Relaxed structures: Al5P3As2

Biaxial strain was applied to Al5P3As2 in the (110) plane. Positive strain is tensile. Indices refer to the conventional cell of the ordered crystal (I-4m2). On the cubic axes of the simpler crystal in which P and As aren't told apart, (110) is of the type {100}. The atoms and the rest of the lattice relaxed, so that the only stress is the imposed one.

Al5P3As2 (I-4m2), relaxed in r2SCAN (our DFT code):
{"group": "I-4m2", "cell": {"a": 3.932, "c": 27.756}, "sites": [["Al", "2b", 0, 0, 0.5], ["Al", "4e", 0, 0, 0.1041], ["Al", "4e", 0, 0, 0.2986], ["As", "4f", 0, 0.5, 0.552], ["P", "2d", 0, 0.5, 0.75], ["P", "4f", 0, 0.5, 0.1528]]}

Al5P3As2 (I-4m2), relaxed in PBEsol (our DFT code):
{"group": "I-4m2", "cell": {"a": 3.928, "c": 27.71}, "sites": [["Al", "2a", 0, 0, 0], ["Al", "4e", 0, 0, 0.2015], ["Al", "4e", 0, 0, 0.3957], ["As", "4f", 0, 0.5, 0.0522], ["P", "2c", 0, 0.5, 0.25], ["P", "4f", 0, 0.5, 0.6529]]}

Al5P3As2 (I-4m2), relaxed in AM05 (ABINIT):
{"group": "I-4m2", "cell": {"a": 3.935, "c": 27.77}, "sites": [["Al", "2a", 0, 0, 0], ["Al", "4e", 0, 0, 0.2015], ["Al", "4e", 0, 0, 0.3957], ["As", "4f", 0, 0.5, 0.0521], ["P", "2c", 0, 0.5, 0.25], ["P", "4f", 0, 0.5, 0.6529]]}

Al5P3As2 (I-4m2), relaxed in rSCAN (VASP):
{"group": "I-4m2", "cell": {"a": 3.926, "c": 27.717}, "sites": [["Al", "2a", 0, 0, 0], ["Al", "4e", 0, 0, 0.2015], ["Al", "4e", 0, 0, 0.3957], ["As", "4f", 0, 0.5, 0.0521], ["P", "2c", 0, 0.5, 0.25], ["P", "4f", 0, 0.5, 0.6529]]}

Al5P3As2 (I-4m2), -0.75% biaxial strain in the (110) plane, relaxed in r2SCAN (our DFT code):
{"group": "F222", "cell": {"a": 5.518, "b": 5.6, "c": 27.548}, "sites": [["Al", "4a", 0, 0, 0], ["Al", "8g", 0, 0, 0.2014], ["Al", "8g", 0, 0, 0.3959], ["As", "8h", 0.25, 0.25, 0.5521], ["P", "4d", 0.25, 0.25, 0.75], ["P", "8h", 0.25, 0.25, 0.1528]]}

Al5P3As2 (I-4m2), -0.75% biaxial strain in the (110) plane, relaxed in PBEsol (our DFT code):
{"group": "F222", "cell": {"a": 5.514, "b": 5.597, "c": 27.502}, "sites": [["Al", "4a", 0, 0, 0], ["Al", "8g", 0, 0, 0.2015], ["Al", "8g", 0, 0, 0.3956], ["As", "8h", 0.25, 0.25, 0.5522], ["P", "4d", 0.25, 0.25, 0.75], ["P", "8h", 0.25, 0.25, 0.1529]]}

Al5P3As2 (I-4m2), -0.75% biaxial strain in the (110) plane, relaxed in rSCAN (VASP):
{"group": "F222", "cell": {"a": 5.511, "b": 5.592, "c": 27.509}, "sites": [["Al", "4a", 0, 0, 0], ["Al", "8g", 0, 0, 0.2015], ["Al", "8g", 0, 0, 0.3957], ["As", "8h", 0.25, 0.25, 0.5522], ["P", "4d", 0.25, 0.25, 0.75], ["P", "8h", 0.25, 0.25, 0.1529]]}

Al5P3As2 (I-4m2), -1.5% biaxial strain in the (110) plane, relaxed in r2SCAN (our DFT code):
{"group": "F222", "cell": {"a": 5.477, "b": 5.639, "c": 27.34}, "sites": [["Al", "4a", 0, 0, 0], ["Al", "8g", 0, 0, 0.2014], ["Al", "8g", 0, 0, 0.3958], ["As", "8h", 0.25, 0.25, 0.5521], ["P", "4d", 0.25, 0.25, 0.75], ["P", "8h", 0.25, 0.25, 0.1528]]}

Al5P3As2 (I-4m2), -1.5% biaxial strain in the (110) plane, relaxed in PBEsol (our DFT code):
{"group": "F222", "cell": {"a": 5.472, "b": 5.639, "c": 27.294}, "sites": [["Al", "4b", 0, 0, 0.5], ["Al", "8g", 0, 0, 0.1044], ["Al", "8g", 0, 0, 0.2985], ["As", "8h", 0.25, 0.25, 0.0522], ["P", "4c", 0.25, 0.25, 0.25], ["P", "8h", 0.25, 0.25, 0.653]]}

Al5P3As2 (I-4m2), -1.5% biaxial strain in the (110) plane, relaxed in rSCAN (VASP):
{"group": "F222", "cell": {"a": 5.469, "b": 5.631, "c": 27.301}, "sites": [["Al", "4a", 0, 0, 0], ["Al", "8g", 0, 0, 0.2015], ["Al", "8g", 0, 0, 0.3957], ["As", "8h", 0.25, 0.25, 0.5522], ["P", "4d", 0.25, 0.25, 0.75], ["P", "8h", 0.25, 0.25, 0.1529]]}

Al5P3As2 (I-4m2), -2.25% biaxial strain in the (110) plane, relaxed in r2SCAN (our DFT code):
{"group": "F222", "cell": {"a": 5.435, "b": 5.678, "c": 27.132}, "sites": [["Al", "4a", 0, 0, 0], ["Al", "8g", 0, 0, 0.2015], ["Al", "8g", 0, 0, 0.3958], ["As", "8h", 0.25, 0.25, 0.5521], ["P", "4d", 0.25, 0.25, 0.75], ["P", "8h", 0.25, 0.25, 0.1528]]}

Al5P3As2 (I-4m2), -2.25% biaxial strain in the (110) plane, relaxed in PBEsol (our DFT code):
{"group": "F222", "cell": {"a": 5.43, "b": 5.679, "c": 27.086}, "sites": [["Al", "4a", 0, 0, 0], ["Al", "8g", 0, 0, 0.2015], ["Al", "8g", 0, 0, 0.3956], ["As", "8h", 0.25, 0.25, 0.5522], ["P", "4d", 0.25, 0.25, 0.75], ["P", "8h", 0.25, 0.25, 0.153]]}

Al5P3As2 (I-4m2), -2.25% biaxial strain in the (110) plane, relaxed in AM05 (ABINIT):
{"group": "F222", "cell": {"a": 5.44, "b": 5.688, "c": 27.146}, "sites": [["Al", "4a", 0, 0, 0], ["Al", "8g", 0, 0, 0.2015], ["Al", "8g", 0, 0, 0.3956], ["As", "8h", 0.25, 0.25, 0.5522], ["P", "4d", 0.25, 0.25, 0.75], ["P", "8h", 0.25, 0.25, 0.1529]]}

Al5P3As2 (I-4m2), -2.25% biaxial strain in the (110) plane, relaxed in rSCAN (VASP):
{"group": "F222", "cell": {"a": 5.428, "b": 5.67, "c": 27.093}, "sites": [["Al", "4a", 0, 0, 0], ["Al", "8g", 0, 0, 0.2015], ["Al", "8g", 0, 0, 0.3956], ["As", "8h", 0.25, 0.25, 0.5522], ["P", "4d", 0.25, 0.25, 0.75], ["P", "8h", 0.25, 0.25, 0.153]]}

Al5P3As2 (I-4m2), -2.25% biaxial strain in the (110) plane, other dimensions held, relaxed in r2SCAN (our DFT code):
{"group": "F222", "cell": {"a": 5.435, "b": 5.56, "c": 27.132}, "sites": [["Al", "4a", 0, 0, 0], ["Al", "8g", 0, 0, 0.2014], ["Al", "8g", 0, 0, 0.3958], ["As", "8h", 0.25, 0.25, 0.5521], ["P", "4d", 0.25, 0.25, 0.75], ["P", "8h", 0.25, 0.25, 0.1528]]}

Al5P3As2 (I-4m2), -2.25% biaxial strain in the (110) plane, other dimensions held, relaxed in PBEsol (our DFT code):
{"group": "F222", "cell": {"a": 5.43, "b": 5.555, "c": 27.086}, "sites": [["Al", "4a", 0, 0, 0], ["Al", "8g", 0, 0, 0.2015], ["Al", "8g", 0, 0, 0.3956], ["As", "8h", 0.25, 0.25, 0.5522], ["P", "4d", 0.25, 0.25, 0.75], ["P", "8h", 0.25, 0.25, 0.153]]}

Al5P3As2 (I-4m2), -2.25% biaxial strain in the (110) plane, other dimensions held, relaxed in rSCAN (VASP):
{"group": "F222", "cell": {"a": 5.428, "b": 5.553, "c": 27.093}, "sites": [["Al", "4b", 0, 0, 0.5], ["Al", "8g", 0, 0, 0.1044], ["Al", "8g", 0, 0, 0.2985], ["As", "8h", 0.25, 0.25, 0.0522], ["P", "4c", 0.25, 0.25, 0.25], ["P", "8h", 0.25, 0.25, 0.6529]]}
